Computed properties of Ge3AsO4F3 (R3)

Ge3AsO4F3 was built from Ge3PO4F3 (R3) by replacing P by As.

How was it computed?
The geometry is from r2SCAN+rVV10 (VASP, 520 eV cutoff) under symmetry constraints. Single-point runs followed with the hybrid HSE06 (VASP). Values from rev-vdW-DF2 (VASP) and optPBE-vdW (VASP) follow a separate relaxation.

Computing times, on virtual CPUs of a shared AMD EPYC server
Method | k-points | One run
r2SCAN+rVV10 (VASP) | 6×6×6 | 4.2 min on 16 CPUs
rev-vdW-DF2 (VASP) | 6×6×6 | 4.1 min on 16 CPUs
optPBE-vdW (VASP) | 6×6×6 | 3.9 min on 16 CPUs
HSE06 (VASP) | 4×4×4 | 31 min on 16 CPUs
One run is the wall time to compute the 11-atom cell from scratch, at fixed geometry with those k-points, plus any analysis of its bands, orbitals and charges, which differs between methods. Semilocal runs correct the energies, forces and stresses of HSE06 (VASP) for a coarse k-mesh, and a single run's time leaves them out.

optPBE-vdW is a nonlocal van der Waals functional whose exchange was fitted to molecular dimers. optPBE-vdW typically makes a semiconductor's gap 1.0 eV too narrow. The HSE06 k-mesh is coarse, which can put its gap about 0.05 eV off.

Where are the atoms?
data_Ge3AsO4F3
_symmetry_space_group_name_H-M 'R3'
_symmetry_Int_Tables_number 146
_cell_length_a 11.511
_cell_length_b 11.511
_cell_length_c 4.592
_cell_angle_alpha 90
_cell_angle_beta 90
_cell_angle_gamma 120
loop_
_atom_site_label
_atom_site_fract_x
_atom_site_fract_y
_atom_site_fract_z
O1 0 0 0.5311
O2 0.1618 0.0659 0.0544
F1 0.0693 0.4629 0.2652
As1 0 0 0.1621
Ge1 0.5409 0.0911 0.018

Ge has 2 F at 1.89 to 2.11 and 2 O at 1.88 to 2.52 Å; As has 4 O at 1.69 to 1.70 Å.

What does the calculation predict?
Property | Method and value
Band gap (eV) | r2SCAN+rVV10 gives 4.32, HSE06 gives 5.14, rev-vdW-DF2 gives 3.68, optPBE-vdW gives 3.72
Formation energy (eV/atom) | r2SCAN+rVV10 gives −1.678, rev-vdW-DF2 gives −1.646, optPBE-vdW gives −1.683
Volume per atom (Å³) | r2SCAN+rVV10 gives 15.97, rev-vdW-DF2 gives 16.73, optPBE-vdW gives 17.29
Harmonic-mean electron mass (m_e) | r2SCAN+rVV10 gives 1.171

In r2SCAN+rVV10 the gap is indirect; the valence edge is mainly Ge s and O p.